Relaxed structures: In8Te3Se3S2

In In8Te3Se3S2, every In atom was replaced by Al or Ga. Each began in the structure of In8Te3Se3S2, and the atoms and the lattice relaxed within its symmetry.

In8Te3Se3S2 (Pm), relaxed in PBE+D3 (SIESTA):
{"group": "Pm", "cell": {"a": 7.207, "b": 4.184, "c": 17.068, "beta": 90.84}, "sites": [["In", "1a", 0.4963, 0, 0.5794], ["In", "1a", 0.5009, 0, 0.4154], ["In", "1a", 0.8384, 0, 0.927], ["In", "1a", 0.8476, 0, 0.0911], ["In", "1b", 0.3389, 0.5, 0.9256], ["In", "1b", 0.3422, 0.5, 0.0897], ["In", "1b", 0.9772, 0.5, 0.4142], ["In", "1b", 0.9902, 0.5, 0.5791], ["S", "1a", 0.1805, 0, 0.1518], ["S", "1a", 0.8209, 0, 0.3501], ["Se", "1a", 0.831, 0, 0.654], ["Se", "1b", 0.3286, 0.5, 0.651], ["Se", "1b", 0.6816, 0.5, 0.1641], ["Te", "1a", 0.169, 0, 0.8384], ["Te", "1b", 0.3194, 0.5, 0.3306], ["Te", "1b", 0.6705, 0.5, 0.8385]]}

Al8Te3Se3S2 (Pm), relaxed in PBE+D3(BJ) (VASP):
{"group": "Pm", "cell": {"a": 6.588, "b": 3.817, "c": 16.484, "beta": 90.74}, "sites": [["Al", "1a", 0.4977, 0, 0.5754], ["Al", "1a", 0.5072, 0, 0.4207], ["Al", "1a", 0.8403, 0, 0.9308], ["Al", "1a", 0.8503, 0, 0.0857], ["Al", "1b", 0.3378, 0.5, 0.9311], ["Al", "1b", 0.3389, 0.5, 0.0861], ["Al", "1b", 0.9728, 0.5, 0.4197], ["Al", "1b", 0.9878, 0.5, 0.5752], ["S", "1a", 0.1793, 0, 0.1435], ["S", "1a", 0.8225, 0, 0.3597], ["Se", "1a", 0.8303, 0, 0.6467], ["Se", "1b", 0.3273, 0.5, 0.6419], ["Se", "1b", 0.6812, 0.5, 0.1544], ["Te", "1a", 0.1707, 0, 0.8448], ["Te", "1b", 0.3198, 0.5, 0.3384], ["Te", "1b", 0.6694, 0.5, 0.8459]]}

Al8Te3Se3S2 (Pm), relaxed in PBE+D3 (SIESTA):
{"group": "Pm", "cell": {"a": 6.679, "b": 3.869, "c": 16.84, "beta": 90.89}, "sites": [["Al", "1a", 0.497, 0, 0.5734], ["Al", "1a", 0.5058, 0, 0.4211], ["Al", "1a", 0.8419, 0, 0.9324], ["Al", "1a", 0.8532, 0, 0.0848], ["Al", "1b", 0.3379, 0.5, 0.9325], ["Al", "1b", 0.3397, 0.5, 0.085], ["Al", "1b", 0.9707, 0.5, 0.4204], ["Al", "1b", 0.9869, 0.5, 0.5735], ["S", "1a", 0.1816, 0, 0.142], ["S", "1a", 0.8201, 0, 0.3612], ["Se", "1a", 0.8297, 0, 0.6435], ["Se", "1b", 0.3271, 0.5, 0.6385], ["Se", "1b", 0.6833, 0.5, 0.1518], ["Te", "1a", 0.171, 0, 0.8484], ["Te", "1b", 0.3175, 0.5, 0.3413], ["Te", "1b", 0.6699, 0.5, 0.8502]]}

Ga8Te3Se3S2 (Pm), relaxed in PBE+D3(BJ) (VASP):
{"group": "Pm", "cell": {"a": 6.652, "b": 3.856, "c": 16.033, "beta": 90.7}, "sites": [["Ga", "1a", 0.4966, 0, 0.5741], ["Ga", "1a", 0.504, 0, 0.4219], ["Ga", "1a", 0.8388, 0, 0.9315], ["Ga", "1a", 0.8478, 0, 0.0836], ["Ga", "1b", 0.3377, 0.5, 0.9313], ["Ga", "1b", 0.3394, 0.5, 0.0834], ["Ga", "1b", 0.9786, 0.5, 0.4214], ["Ga", "1b", 0.9901, 0.5, 0.5743], ["S", "1a", 0.1778, 0, 0.1441], ["S", "1a", 0.8223, 0, 0.3597], ["Se", "1a", 0.8303, 0, 0.6475], ["Se", "1b", 0.3283, 0.5, 0.6441], ["Se", "1b", 0.6803, 0.5, 0.1552], ["Te", "1a", 0.1699, 0, 0.8448], ["Te", "1b", 0.3221, 0.5, 0.3377], ["Te", "1b", 0.6694, 0.5, 0.8454]]}

Ga8Te3Se3S2 (Pm), relaxed in PBE+D3 (SIESTA):
{"group": "Pm", "cell": {"a": 6.765, "b": 3.925, "c": 16.359, "beta": 90.87}, "sites": [["Ga", "1a", 0.4964, 0, 0.5718], ["Ga", "1a", 0.5036, 0, 0.4216], ["Ga", "1a", 0.8397, 0, 0.9334], ["Ga", "1a", 0.85, 0, 0.0836], ["Ga", "1b", 0.3374, 0.5, 0.9329], ["Ga", "1b", 0.34, 0.5, 0.0833], ["Ga", "1b", 0.9762, 0.5, 0.4215], ["Ga", "1b", 0.9899, 0.5, 0.5724], ["S", "1a", 0.1797, 0, 0.143], ["S", "1a", 0.8206, 0, 0.3604], ["Se", "1a", 0.8304, 0, 0.6441], ["Se", "1b", 0.3288, 0.5, 0.6405], ["Se", "1b", 0.682, 0.5, 0.1534], ["Te", "1a", 0.1697, 0, 0.8484], ["Te", "1b", 0.3197, 0.5, 0.3401], ["Te", "1b", 0.6692, 0.5, 0.8497]]}
